Crystal record: Li2Cu3MnF8 (R-3m)

The starting structure is that of Li5CuF8 (R-3m), with Cu replaced by Mn, and the Li on one of its sites replaced by Cu.

Method
VASP relaxed the atoms and the lattice in PBE+U, with PBE PAW potentials (Li_sv, F, Mn_pv, Cu), a 520 eV cutoff, Gaussian smearing of 0.05 eV, U = 3.9 eV on Mn d and 5×5×5 k-points along the computed cell's own vectors. r2SCAN was run once at that geometry, with no U, from the same starting spins. The spins are collinear and spin–orbit coupling is left out, so no moment has an orbital part. An atom's moment is the part within a sphere round it, so the atoms' moments needn't add up to the cell's. In a test, such moments on V to Ni lay typically 0.2 to 0.4 μB from measured ordered moments. In a test, a search of spin orders like the one below ended with antiparallel spins for three in four known antiferromagnets, and with parallel ones for seven in eight ferromagnets.

Computing times, on virtual CPUs of a shared server
Method | k-points | Work | Runs | Total CPU time
PBE+U (VASP) | 5×5×5 | 1 cell of 14 atoms, relaxed | 9 | 7.3 h
r2SCAN (VASP) | 5×5×5 | 1 cell of 14 atoms, fixed geometry | 1 | 33 min
A total includes any relaxation, mostly from another method's geometry, and further runs for band edges, spin states, other properties or references, whose cells and meshes can differ.

A machine-learned potential finds that the relaxed structure, once disturbed, distorts and gains about 20 meV per atom or more. In a metal, r2SCAN tends to overstate moments. The PBE+U formation energy is against the pure elements, each relaxed by the same method but with no U on Mn. It includes the fitted corrections of Wang et al. (2021) that the Materials Project uses: −0.462 eV for each F and −1.668 eV for each Mn. In a test on known compounds, such values lay typically 0.05 eV per atom from measured enthalpies, and over 0.18 in one case of ten. It doesn't show whether the crystal is stable against other compounds.

Results
Net spin moment of the 14-atom cell: PBE+U gives 6.00 μB, r2SCAN gives 6.00 μB
Formation energy: PBE+U gives −2.240 eV/atom
Volume: PBE+U gives 12.32 Å³ per atom

In PBE+U the state given has parallel spins, and no gap or one of under 0.1 eV. Its spins started with sizes of 5 μB on Mn and 1 μB on Cu. The crystal was first relaxed from a start with parallel spins, and two other patterns of signs were then tried at that geometry. The first state is the one given. The nearest other had antiparallel spins that cancel, and lay 95 meV per atom of Mn above it. An order that wasn't tried may lie lower. The relaxation kept the symmetry of the atoms and their starting spins. Any distortions of under 0.02 Å were then averaged out.

Structure
The crystal is trigonal (R-3m). Its 14-atom cell in fractional coordinates:
a, b, c = 6.298, 6.298, 6.298 Å; α, β, γ = 58.94°, 58.94°, 58.94°
Li 0.8718 0.8718 0.8718
Li 0.1282 0.1282 0.1282
F 0.7431 0.7431 0.2495
F 0.738 0.738 0.738
F 0.7431 0.2495 0.7431
F 0.7505 0.2569 0.2569
F 0.2495 0.7431 0.7431
F 0.2569 0.7505 0.2569
F 0.262 0.262 0.262
F 0.2569 0.2569 0.7505
Mn 0.5 0.5 0.5
Cu 0 0.5 0.5
Cu 0.5 0 0.5
Cu 0.5 0.5 0

Spin moments in μB, in the same order of atoms:
PBE+U: 0.00 0.00 0.03 0.04 0.03 0.03 0.03 0.03 0.04 0.03 4.67 0.30 0.30 0.30
r2SCAN: 0.00 0.00 0.04 0.04 0.04 0.04 0.04 0.04 0.04 0.04 4.61 0.30 0.30 0.30